Relaxed structures: TaPt12Al3

One point defect at a time was put into TaPt12Al3: Al vacancy (site 2 of 2); B interstitial. The perfect cell has 32 atoms. Its lattice was held, and the atoms relaxed.

A neutral Al vacancy (site 2 of 2) in TaPt12Al3 (P4/mmm), 32-atom cell, relaxed in r2SCAN:
{"group": "I4mm", "cell": {"a": 5.541, "c": 31.201}, "sites": [["Al", "2a", 0, 0, 0.2478], ["Al", "2a", 0, 0, 0.3705], ["Al", "2a", 0, 0, 0.6293], ["Al", "2a", 0, 0, 0.7457], ["Al", "2a", 0, 0, 0.8702], ["Pt", "4b", 0, 0.5, 0.0006], ["Pt", "4b", 0, 0.5, 0.1259], ["Pt", "4b", 0, 0.5, 0.2494], ["Pt", "4b", 0, 0.5, 0.3748], ["Pt", "8c", 0.2483, 0.2483, 0.187], ["Pt", "8c", 0.2499, 0.2499, 0.8114], ["Pt", "8c", 0.2499, 0.2499, 0.438], ["Pt", "8c", 0.2499, 0.2499, 0.064], ["Ta", "2a", 0, 0, 0.0019], ["Ta", "2a", 0, 0, 0.5023]]}

A neutral Al vacancy (site 2 of 2) in TaPt12Al3 (P4/mmm), 32-atom cell, relaxed in PBEsol:
{"group": "I4mm", "cell": {"a": 5.517, "c": 31.082}, "sites": [["Al", "2a", 0, 0, 0.2479], ["Al", "2a", 0, 0, 0.3708], ["Al", "2a", 0, 0, 0.629], ["Al", "2a", 0, 0, 0.7459], ["Al", "2a", 0, 0, 0.8707], ["Pt", "4b", 0, 0.5, 0.0006], ["Pt", "4b", 0, 0.5, 0.1258], ["Pt", "4b", 0, 0.5, 0.2493], ["Pt", "4b", 0, 0.5, 0.3748], ["Pt", "8c", 0.248, 0.248, 0.1868], ["Pt", "8c", 0.2496, 0.2496, 0.0641], ["Pt", "8c", 0.2498, 0.2498, 0.8113], ["Pt", "8c", 0.2498, 0.2498, 0.4381], ["Ta", "2a", 0, 0, 0.002], ["Ta", "2a", 0, 0, 0.5023]]}

A neutral B interstitial in TaPt12Al3 (P4/mmm), 32-atom cell, relaxed in r2SCAN:
{"group": "I4mm", "cell": {"a": 5.541, "c": 31.201}, "sites": [["Al", "2a", 0, 0, 0.1231], ["Al", "2a", 0, 0, 0.2511], ["Al", "2a", 0, 0, 0.3719], ["Al", "2a", 0, 0, 0.6158], ["Al", "2a", 0, 0, 0.7612], ["Al", "2a", 0, 0, 0.8699], ["B", "2a", 0, 0, 0.6893], ["Pt", "4b", 0, 0.5, 0.1222], ["Pt", "4b", 0, 0.5, 0.249], ["Pt", "4b", 0, 0.5, 0.3735], ["Pt", "4b", 0, 0.5, 0.4975], ["Pt", "8c", 0.242, 0.242, 0.1856], ["Pt", "8c", 0.2469, 0.2469, 0.3119], ["Pt", "8c", 0.2487, 0.2487, 0.0593], ["Pt", "8c", 0.2498, 0.2498, 0.9355], ["Ta", "2a", 0, 0, 0.4969], ["Ta", "2a", 0, 0, 0.9963]]}

A neutral B interstitial in TaPt12Al3 (P4/mmm), 32-atom cell, relaxed in PBEsol:
{"group": "I4mm", "cell": {"a": 5.517, "c": 31.082}, "sites": [["Al", "2a", 0, 0, 0.123], ["Al", "2a", 0, 0, 0.2512], ["Al", "2a", 0, 0, 0.3719], ["Al", "2a", 0, 0, 0.616], ["Al", "2a", 0, 0, 0.7606], ["Al", "2a", 0, 0, 0.8702], ["B", "2a", 0, 0, 0.6889], ["Pt", "4b", 0, 0.5, 0.1223], ["Pt", "4b", 0, 0.5, 0.249], ["Pt", "4b", 0, 0.5, 0.3735], ["Pt", "4b", 0, 0.5, 0.4975], ["Pt", "8c", 0.2417, 0.2417, 0.1857], ["Pt", "8c", 0.2471, 0.2471, 0.3119], ["Pt", "8c", 0.2487, 0.2487, 0.0593], ["Pt", "8c", 0.2499, 0.2499, 0.9355], ["Ta", "2a", 0, 0, 0.4969], ["Ta", "2a", 0, 0, 0.9964]]}
